Computed properties of Ca3Cd4In2 (C2/m)

This crystal was modelled from Ca3Ag4In2 (C2/m) by replacing Ag by Cd.

How was it computed?
We optimised the atoms and lattice with plane-wave r2SCAN in VASP, keeping the symmetry. For comparison we relaxed it with PBEsol (VASP) and the machine-learned potential PET-OMAD-S.

Computing times, on virtual CPUs of a shared Intel Xeon server
Method | k-points | One run
r2SCAN (VASP) | 8×8×4 | not given
r2SCAN (GPAW) | 8×8×4 | 9.9 min on 8 CPUs
PBEsol (VASP) | 8×8×4 | not given
mBEEF (VASP) | 8×8×4 | not given
PET-OMAD-S | n/a | under 1 s on 1 CPU
One run is the wall time to compute the 9-atom cell from scratch, at fixed geometry with those k-points, plus any analysis of its bands, orbitals and charges, which differs between methods.

The density of states is a broadened average over interpolated bands, and can be 20% or more from the value at the Fermi level itself.

Where are the atoms?
The crystal is monoclinic (C2/m). Its primitive cell in POSCAR format:
Ca3Cd4In2
1.0
5.6473 -2.4758 -0.0737
5.6473 2.4758 -0.0737
-4.0585 0 8.4606
Ca Cd In
3 4 2
Direct
0 0 0
0.3367 0.3367 0.3304
0.6633 0.6633 0.6696
0.07 0.07 0.4042
0.93 0.93 0.5958
0.2897 0.2897 0.9578
0.7103 0.7103 0.0422
0.3874 0.3874 0.7225
0.6126 0.6126 0.2775

What does the calculation predict?
Property | r2SCAN | PBEsol | PET-OMAD-S
Formation energy (eV/atom) | −0.453 | −0.407 | −0.417
Volume per atom (Å³) | 26.12 | 25.09 | 25.01
Bulk modulus (GPa) | n/a | n/a | 43
Density of states at E_F (states/eV per atom) | 0.38 | 0.42 | n/a

It has no band gap in r2SCAN, and the states at the Fermi level are mainly Cd p, In p and Ca d.

What is known of its stability?
At 0 K, PET-OMAD-S finds a vibration that is very soft or unstable.